Computed properties of Sn2Si3C2Ge3 (Imm2)

The starting structure is that of SiGe (F-43m), with 2/5 of the Ge replaced by C and 2/5 of the Si replaced by Sn in one ordered arrangement.

PBE: plane-wave DFT (VASP), gave the structure

Computing times, on virtual CPUs of a shared server
Method | k-points | One run
PBE (VASP) | 10×10×10 | 3.5 min on 16 CPUs
One run is the wall time to compute the 10-atom cell from scratch, at fixed geometry with those k-points, plus any analysis of its bands, orbitals and charges, which differs between methods.

A machine-learned potential finds that this structure, once disturbed, distorts and gains at least 53 meV per atom. The formation energy's elemental references include diamond-cubic C.

The crystal is orthorhombic (Imm2). Its primitive cell in JSON:
{"lattice_angstrom": [[0.0, -3.236, 0.0], [-4.0177, 0.0, 0.0], [2.0088, -1.618, -14.4937]], "species": ["C", "C", "Si", "Si", "Si", "Ge", "Ge", "Ge", "Sn", "Sn"], "fractional": [[0.9482, 0.5518, 0.1036], [0.7502, 0.7498, 0.4997], [0.9695, 0.0305, 0.0609], [0.4132, 0.5868, 0.1736], [0.216, 0.784, 0.568], [0.3665, 0.1335, 0.267], [0.1689, 0.3311, 0.6622], [0.5355, 0.9645, 0.9291], [0.7889, 0.2111, 0.4223], [0.5932, 0.4068, 0.8136]]}

Si has 2 C at 1.90 to 2.10 and 2 Ge at 2.42 to 2.50 Å.

Property | PBE
Formation energy (eV/atom) | 0.426
Volume per atom (Å³) | 18.84

It has no band gap in PBE. The machine-learned potential PET-MAD-S 1.6 has no result, as it relaxes the parent to another structure.

In PBE it is unstable against its elements.